Relaxed structures: RbIrS2

In RbIrS2, every Rb atom was replaced by Na or Tl. Each began in the structure of RbIrS2, and the atoms and the lattice relaxed within its symmetry.

RbIrS2 (R-3m), relaxed in r2SCAN (VASP):
{"group": "R-3m", "cell": {"a": 3.735, "c": 20.997}, "sites": [["Ir", "3b", 0, 0, 0.5], ["Rb", "3a", 0, 0, 0], ["S", "6c", 0, 0, 0.2193]]}

RbIrS2 (R-3m), relaxed in PBEsol (Quantum ESPRESSO):
{"group": "R-3m", "cell": {"a": 3.722, "c": 20.455}, "sites": [["Ir", "3b", 0, 0, 0.5], ["Rb", "3a", 0, 0, 0], ["S", "6c", 0, 0, 0.2189]]}

RbIrS2 (R-3m), relaxed in WC (GPAW):
{"group": "R-3m", "cell": {"a": 3.726, "c": 20.511}, "sites": [["Ir", "3b", 0, 0, 0.5], ["Rb", "3a", 0, 0, 0], ["S", "6c", 0, 0, 0.219]]}

RbIrS2 (R-3m), relaxed in r2SCAN+rVV10 (VASP):
{"group": "R-3m", "cell": {"a": 3.725, "c": 20.835}, "sites": [["Ir", "3b", 0, 0, 0.5], ["Rb", "3a", 0, 0, 0], ["S", "6c", 0, 0, 0.2198]]}

RbIrS2 (R-3m), relaxed in LC-ωPBE (VASP):
{"group": "R-3m", "cell": {"a": 3.64, "c": 21.248}, "sites": [["Ir", "3b", 0, 0, 0.5], ["Rb", "3a", 0, 0, 0], ["S", "6c", 0, 0, 0.2197]]}

RbIrS2 (R-3m), relaxed in LDA (SIESTA):
{"group": "R-3m", "cell": {"a": 3.699, "c": 20.111}, "sites": [["Ir", "3b", 0, 0, 0.5], ["Rb", "3a", 0, 0, 0], ["S", "6c", 0, 0, 0.22]]}

NaIrS2 (R-3m), relaxed in r2SCAN (VASP):
{"group": "R-3m", "cell": {"a": 3.651, "c": 18.427}, "sites": [["Ir", "3b", 0, 0, 0.5], ["Na", "3a", 0, 0, 0], ["S", "6c", 0, 0, 0.2297]]}

NaIrS2 (R-3m), relaxed in PBEsol (Quantum ESPRESSO):
{"group": "R-3m", "cell": {"a": 3.64, "c": 18.368}, "sites": [["Ir", "3b", 0, 0, 0.5], ["Na", "3a", 0, 0, 0], ["S", "6c", 0, 0, 0.228]]}

NaIrS2 (R-3m), relaxed in WC (GPAW):
{"group": "R-3m", "cell": {"a": 3.644, "c": 18.402}, "sites": [["Ir", "3b", 0, 0, 0.5], ["Na", "3a", 0, 0, 0], ["S", "6c", 0, 0, 0.2281]]}

NaIrS2 (R-3m), relaxed in r2SCAN+rVV10 (VASP):
{"group": "R-3m", "cell": {"a": 3.645, "c": 18.246}, "sites": [["Ir", "3b", 0, 0, 0.5], ["Na", "3a", 0, 0, 0], ["S", "6c", 0, 0, 0.2304]]}

NaIrS2 (R-3m), relaxed in LC-ωPBE (VASP):
{"group": "R-3m", "cell": {"a": 3.58, "c": 18.698}, "sites": [["Ir", "3b", 0, 0, 0.5], ["Na", "3a", 0, 0, 0], ["S", "6c", 0, 0, 0.2293]]}

NaIrS2 (R-3m), relaxed in LDA (SIESTA):
{"group": "R-3m", "cell": {"a": 3.619, "c": 17.959}, "sites": [["Ir", "3b", 0, 0, 0.5], ["Na", "3a", 0, 0, 0], ["S", "6c", 0, 0, 0.2296]]}

TlIrS2 (R-3m), relaxed in r2SCAN (VASP):
{"group": "R-3m", "cell": {"a": 3.681, "c": 21.042}, "sites": [["Ir", "3b", 0, 0, 0.5], ["S", "6c", 0, 0, 0.2205], ["Tl", "3a", 0, 0, 0]]}

TlIrS2 (R-3m), relaxed in PBEsol (Quantum ESPRESSO):
{"group": "R-3m", "cell": {"a": 3.655, "c": 20.579}, "sites": [["Ir", "3b", 0, 0, 0.5], ["S", "6c", 0, 0, 0.2205], ["Tl", "3a", 0, 0, 0]]}

TlIrS2 (R-3m), relaxed in LDA (SIESTA):
{"group": "R-3m", "cell": {"a": 3.625, "c": 20.482}, "sites": [["Ir", "3b", 0, 0, 0.5], ["S", "6c", 0, 0, 0.2214], ["Tl", "3a", 0, 0, 0]]}
